Relaxed structures: Sr3SnO4

In a sheet of Sr3SnO4, every Sr atom was replaced by Mg, Ge or Ba. Each began in the structure of Sr3SnO4, and the atoms and the in-plane lattice relaxed within its symmetry.

A sheet of Sr3SnO4, unstable to distortion according to a learned potential, relaxed in PBE (GPAW):
8
Lattice="4.9875 0 0 0 5.1437 0 0 0 15.7654" pbc="T T F"
O 0 2.522 6.639
Sr 2.494 2.565 6.603
Sr 0 5.105 6.595
O 2.494 0.03 6.864
O 0 5.052 8.938
O 2.494 2.943 8.961
Sn 2.494 5.013 9.112
Sr 0 2.489 9.242

A sheet of Mg3SnO4, relaxed in PBE (GPAW):
8
Lattice="4.1277 0 0 0 3.7393 0 0 0 15.2653" pbc="T T F"
O 2.064 0 5.667
Mg 0 0 5.762
O 0 1.87 6.473
Mg 2.064 1.87 6.462
Mg 0 1.87 8.493
O 2.064 1.87 8.671
O 0 0 9.172
Sn 2.064 0 10.035

A sheet of Ge3SnO4, unstable to distortion according to a learned potential, relaxed in PBE (GPAW):
8
Lattice="4.4747 0 0 0 5.309 0 0 0 15.2734" pbc="T T F"
Ge 0 0.202 6.386
Ge 2.237 2.474 6.419
O 2.237 0.587 6.908
O 0 2.102 6.933
O 0 4.739 8.202
O 2.237 3.116 8.259
Ge 0 2.82 8.724
Sn 2.237 5.197 8.935

A sheet of Ba3SnO4, unstable to distortion according to a learned potential, relaxed in PBE (GPAW):
8
Lattice="5.264 0 0 0 5.5006 0 0 0 15.781" pbc="T T F"
Ba 2.632 2.742 6.465
Ba 0 5.437 6.477
O 0 2.622 6.7
O 2.632 0.073 6.879
O 2.632 3.28 8.92
O 0 5.374 8.896
Sn 2.632 5.335 9.034
Ba 0 2.641 9.351

A sheet of Ba3SnO4, held on the lattice of Sr3SnO4, relaxed in PBE (GPAW):
8
Lattice="4.9874 0 0 0 5.1438 0 0 0 15.7654" pbc="T T F"
Ba 2.494 2.644 6.387
Ba 0 5.083 6.417
O 0 2.437 6.689
O 2.494 0.145 7.012
O 2.494 2.978 8.907
O 0 5.005 8.897
Sn 2.494 5.014 9.14
Ba 0 2.412 9.504
